Computed properties of KCrAs (P4/nmm)

This crystal was built from KMnAs (P4/nmm) by replacing Mn by Cr.

How was it computed?
VASP relaxed the cell in PBEsol, with PBE PAW potentials (K_sv, Cr_pv, As), a 500 eV cutoff, Gaussian smearing of 0.1 eV. That geometry also served for r2SCAN (VASP).

Computing times, on virtual CPUs of a shared server
Method | k-points | One run
PBEsol (VASP) | 8×8×4 | 4.1 min on 1 CPU
r2SCAN (VASP) | 8×8×4 | 28 min on 1 CPU
One run is the wall time to compute the 6-atom cell from scratch, at fixed geometry with those k-points, plus any analysis of its bands, orbitals and charges, which differs between methods.

The cell's proportions changed by 53% as it relaxed. The density of states is a broadened average over interpolated bands, and can be 20% or more from the value at the Fermi level itself. Bulk KCrAs was computed with one antiparallel order, which can lower its symmetry. At its relaxed geometry under PBEsol, the parallel order ends about 110 meV per magnetic atom higher, and no other order was tried.

What does the calculation predict?
Method | Formation energy (eV/atom) | Volume per atom (Å³) | Density of states at E_F (states/eV per atom)
PBEsol | −0.190 | 26.77 | 0.83
r2SCAN | n/a | n/a | 0.67

It has no band gap in PBEsol, and the states at the Fermi level are mainly Cr d. The machine-learned potential MACE-MPA-0 has no result, as it relaxes the parent to another structure.

Where are the atoms?
The crystal is tetragonal (P4/nmm). Its primitive cell in POSCAR format:
KCrAs
1.0
3.8004 0 0
0 3.8004 0
0 0 11.1223
K Cr As
2 2 2
Direct
0.5 0 0.7041
0 0.5 0.2959
0.5 0.5 0
0 0 0
0.5 0 0.1385
0 0.5 0.8615